Relaxed structures: PdPt3Si4

A uniaxial stress strained PdPt3Si4 along [100]. Positive strain is tensile. Indices refer to the conventional cell of the ordered crystal (P-1). The atoms and the rest of the lattice relaxed, so that the only stress is the imposed one.

PdPt3Si4 (P-1), relaxed in HSE06:
{"group": "P-1", "cell": {"a": 6.626, "b": 6.632, "c": 6.935, "alpha": 106.01, "beta": 106.09, "gamma": 114.83}, "sites": [["Pd", "2i", 0.2831, 0.7823, 0.8126], ["Pt", "2i", 0.0257, 0.032, 0.3077], ["Pt", "2i", 0.2201, 0.7244, 0.1942], ["Pt", "2i", 0.4712, 0.473, 0.6935], ["Si", "2i", 0.0065, 0.3301, 0.5795], ["Si", "2i", 0.0782, 0.2544, 0.0802], ["Si", "2i", 0.4239, 0.2468, 0.9167], ["Si", "2i", 0.4936, 0.1749, 0.4167]]}

PdPt3Si4 (P-1), -1.5% uniaxial strain along [100], relaxed in r2SCAN:
{"group": "P-1", "cell": {"a": 6.544, "b": 6.668, "c": 6.987, "alpha": 106.39, "beta": 105.77, "gamma": 114.41}, "sites": [["Pd", "2i", 0.2826, 0.7812, 0.8119], ["Pt", "2i", 0.0248, 0.0322, 0.3066], ["Pt", "2i", 0.2214, 0.726, 0.1948], ["Pt", "2i", 0.4717, 0.4741, 0.6949], ["Si", "2i", 0.0049, 0.3298, 0.5779], ["Si", "2i", 0.0765, 0.2525, 0.0789], ["Si", "2i", 0.4254, 0.2485, 0.9173], ["Si", "2i", 0.4938, 0.1754, 0.4185]]}

PdPt3Si4 (P-1), -1.5% uniaxial strain along [100], relaxed in PBEsol:
{"group": "P-1", "cell": {"a": 6.516, "b": 6.635, "c": 6.955, "alpha": 106.52, "beta": 105.89, "gamma": 114.14}, "sites": [["Pd", "2i", 0.2813, 0.7836, 0.8133], ["Pt", "2i", 0.0272, 0.0308, 0.3082], ["Pt", "2i", 0.2216, 0.7228, 0.193], ["Pt", "2i", 0.4693, 0.4742, 0.693], ["Si", "2i", 0.006, 0.3311, 0.5799], ["Si", "2i", 0.0776, 0.2535, 0.0812], ["Si", "2i", 0.4246, 0.2472, 0.9161], ["Si", "2i", 0.4937, 0.1739, 0.4163]]}

PdPt3Si4 (P-1), -1.5% uniaxial strain along [100], relaxed in HSE06:
{"group": "P-1", "cell": {"a": 6.525, "b": 6.645, "c": 6.957, "alpha": 106.39, "beta": 105.78, "gamma": 114.43}, "sites": [["Pd", "2i", 0.2828, 0.7825, 0.8131], ["Pt", "2i", 0.0265, 0.032, 0.3082], ["Pt", "2i", 0.2208, 0.7246, 0.1938], ["Pt", "2i", 0.4711, 0.4731, 0.6934], ["Si", "2i", 0.0062, 0.3309, 0.5788], ["Si", "2i", 0.0769, 0.2527, 0.0798], ["Si", "2i", 0.4248, 0.248, 0.9167], ["Si", "2i", 0.4938, 0.1745, 0.417]]}

PdPt3Si4 (P-1), -3% uniaxial strain along [100], relaxed in r2SCAN:
{"group": "P-1", "cell": {"a": 6.445, "b": 6.689, "c": 7.009, "alpha": 106.78, "beta": 105.44, "gamma": 114.04}, "sites": [["Pd", "2i", 0.2825, 0.7812, 0.8125], ["Pt", "2i", 0.0254, 0.0324, 0.3071], ["Pt", "2i", 0.2218, 0.7262, 0.1944], ["Pt", "2i", 0.4717, 0.4739, 0.6949], ["Si", "2i", 0.0046, 0.3307, 0.5771], ["Si", "2i", 0.0752, 0.2506, 0.0783], ["Si", "2i", 0.4261, 0.2501, 0.9175], ["Si", "2i", 0.4941, 0.1748, 0.4189]]}

PdPt3Si4 (P-1), -3% uniaxial strain along [100], relaxed in PBEsol:
{"group": "P-1", "cell": {"a": 6.417, "b": 6.65, "c": 6.979, "alpha": 106.89, "beta": 105.59, "gamma": 113.7}, "sites": [["Pd", "2i", 0.2818, 0.7839, 0.8139], ["Pt", "2i", 0.0275, 0.031, 0.3088], ["Pt", "2i", 0.2214, 0.7226, 0.1926], ["Pt", "2i", 0.4696, 0.4743, 0.6929], ["Si", "2i", 0.0057, 0.3323, 0.5791], ["Si", "2i", 0.0764, 0.2517, 0.0807], ["Si", "2i", 0.4251, 0.2487, 0.9162], ["Si", "2i", 0.4937, 0.1731, 0.4166]]}

PdPt3Si4 (P-1), -3% uniaxial strain along [100], relaxed in HSE06:
{"group": "P-1", "cell": {"a": 6.425, "b": 6.664, "c": 6.978, "alpha": 106.78, "beta": 105.45, "gamma": 114.03}, "sites": [["Pd", "2i", 0.2829, 0.7825, 0.8137], ["Pt", "2i", 0.027, 0.0324, 0.3088], ["Pt", "2i", 0.2209, 0.7247, 0.1934], ["Pt", "2i", 0.4712, 0.473, 0.6934], ["Si", "2i", 0.0058, 0.332, 0.5781], ["Si", "2i", 0.0758, 0.2508, 0.0793], ["Si", "2i", 0.4254, 0.2494, 0.9167], ["Si", "2i", 0.494, 0.1738, 0.4174]]}

PdPt3Si4 (P-1), -4.5% uniaxial strain along [100], relaxed in r2SCAN:
{"group": "P-1", "cell": {"a": 6.345, "b": 6.715, "c": 7.032, "alpha": 107.17, "beta": 105.13, "gamma": 113.64}, "sites": [["Pd", "2i", 0.2829, 0.7813, 0.8132], ["Pt", "2i", 0.0257, 0.0328, 0.3079], ["Pt", "2i", 0.2218, 0.7266, 0.1941], ["Pt", "2i", 0.4722, 0.4739, 0.6948], ["Si", "2i", 0.0044, 0.3321, 0.5764], ["Si", "2i", 0.074, 0.2482, 0.0777], ["Si", "2i", 0.4268, 0.2518, 0.9175], ["Si", "2i", 0.4945, 0.1741, 0.4194]]}

PdPt3Si4 (P-1), -4.5% uniaxial strain along [100], relaxed in PBEsol:
{"group": "P-1", "cell": {"a": 6.318, "b": 6.672, "c": 7.002, "alpha": 107.29, "beta": 105.3, "gamma": 113.25}, "sites": [["Pd", "2i", 0.2827, 0.7842, 0.8147], ["Pt", "2i", 0.0275, 0.0313, 0.3096], ["Pt", "2i", 0.2208, 0.7226, 0.1923], ["Pt", "2i", 0.4704, 0.4743, 0.6928], ["Si", "2i", 0.0056, 0.334, 0.5784], ["Si", "2i", 0.0752, 0.2493, 0.0801], ["Si", "2i", 0.4257, 0.2506, 0.9162], ["Si", "2i", 0.4938, 0.1721, 0.417]]}

PdPt3Si4 (P-1), -4.5% uniaxial strain along [100], relaxed in HSE06:
{"group": "P-1", "cell": {"a": 6.326, "b": 6.689, "c": 6.999, "alpha": 107.19, "beta": 105.14, "gamma": 113.61}, "sites": [["Pd", "2i", 0.2837, 0.7829, 0.8146], ["Pt", "2i", 0.0271, 0.0328, 0.3096], ["Pt", "2i", 0.2205, 0.7247, 0.1931], ["Pt", "2i", 0.4718, 0.4731, 0.6932], ["Si", "2i", 0.0058, 0.3338, 0.5774], ["Si", "2i", 0.0746, 0.2484, 0.0786], ["Si", "2i", 0.4261, 0.2512, 0.9166], ["Si", "2i", 0.4941, 0.1728, 0.4177]]}

PdPt3Si4 (P-1), -4.5% uniaxial strain along [100], other dimensions held, relaxed in r2SCAN:
{"group": "P-1", "cell": {"a": 6.345, "b": 6.601, "c": 6.941, "alpha": 106.82, "beta": 105.4, "gamma": 113.8}, "sites": [["Pd", "2i", 0.2824, 0.7845, 0.8148], ["Pt", "2i", 0.0277, 0.0312, 0.3087], ["Pt", "2i", 0.2217, 0.7229, 0.1932], ["Pt", "2i", 0.4696, 0.4744, 0.693], ["Si", "2i", 0.0037, 0.333, 0.5762], ["Si", "2i", 0.0762, 0.2495, 0.0782], ["Si", "2i", 0.4253, 0.251, 0.9178], ["Si", "2i", 0.4956, 0.1734, 0.4185]]}

PdPt3Si4 (P-1), -4.5% uniaxial strain along [100], other dimensions held, relaxed in PBEsol:
{"group": "P-1", "cell": {"a": 6.318, "b": 6.57, "c": 6.909, "alpha": 106.94, "beta": 105.51, "gamma": 113.55}, "sites": [["Pd", "2i", 0.2817, 0.7868, 0.8161], ["Pt", "2i", 0.0295, 0.03, 0.3104], ["Pt", "2i", 0.2214, 0.7199, 0.1914], ["Pt", "2i", 0.4678, 0.4747, 0.6912], ["Si", "2i", 0.0046, 0.3345, 0.5781], ["Si", "2i", 0.0771, 0.25, 0.0803], ["Si", "2i", 0.4244, 0.2502, 0.9168], ["Si", "2i", 0.4954, 0.1717, 0.4166]]}

PdPt3Si4 (P-1), -4.5% uniaxial strain along [100], other dimensions held, relaxed in HSE06:
{"group": "P-1", "cell": {"a": 6.326, "b": 6.579, "c": 6.912, "alpha": 106.83, "beta": 105.42, "gamma": 113.8}, "sites": [["Pd", "2i", 0.2828, 0.7856, 0.816], ["Pt", "2i", 0.029, 0.0312, 0.3102], ["Pt", "2i", 0.221, 0.7218, 0.1925], ["Pt", "2i", 0.4693, 0.4736, 0.6917], ["Si", "2i", 0.005, 0.3343, 0.577], ["Si", "2i", 0.0765, 0.2495, 0.079], ["Si", "2i", 0.4247, 0.2506, 0.9171], ["Si", "2i", 0.4955, 0.1725, 0.417]]}
